Trigonal Hf5Se9Te from first principles

The starting structure is that of HfSe2 (P-3m1), with 1/10 of the Se replaced by Te in one ordered arrangement.

Method
r2SCAN+D3(BJ): meta-GGA DFT (VASP), gave the structure
rev-vdW-DF2: plane-wave DFT (Quantum ESPRESSO), relaxed for itself

Computing times, on virtual CPUs of a shared Intel Xeon server
Method | k-points | One run
r2SCAN+D3(BJ) (VASP) | 10×10×1 | not given
r2SCAN+D3(BJ) (GPAW) | 10×10×1 | 6 min on 8 CPUs
rev-vdW-DF2 (Quantum ESPRESSO) | 10×10×1 | not given
HSE06+D3(BJ) (VASP) | 10×10×1 | not given
One run is the wall time to compute the 15-atom cell from scratch, at fixed geometry with those k-points, plus any analysis of its bands, orbitals and charges, which differs between methods. HSE06+D3(BJ) (VASP) takes its exact exchange from every second k-point along each axis.

The density of states is a broadened average over interpolated bands, and can be 20% or more from the value at the Fermi level itself.

Structure
The crystal is trigonal (P3m1). Its primitive cell in POSCAR format:
Hf5Se9Te
1.0
3.7626 0 0
-1.8813 3.2585 0
0 0 31.3293
Se Te Hf
9 1 5
Direct
0 0 0.151
0.6667 0.3333 0.0524
0 0 0.3484
0.6667 0.3333 0.2497
0 0 0.5459
0.6667 0.3333 0.4471
0.6667 0.3333 0.6446
0 0 0.9537
0.6667 0.3333 0.8554
0 0 0.7479
0.3333 0.6667 0.0031
0.3333 0.6667 0.2004
0.3333 0.6667 0.3977
0.3333 0.6667 0.5952
0.3333 0.6667 0.8075

Properties
Property | r2SCAN+D3(BJ) | rev-vdW-DF2
Formation energy (eV/atom) | −1.503 | −1.295
Volume per atom (Å³) | 25.61 | 25.40
Density of states within 0.4 eV of E_F (states/eV per atom) | 0.15 | 0.17

It has no band gap in r2SCAN+D3(BJ), and the states at the Fermi level are mainly Hf d. It has none in HSE06+D3(BJ) either.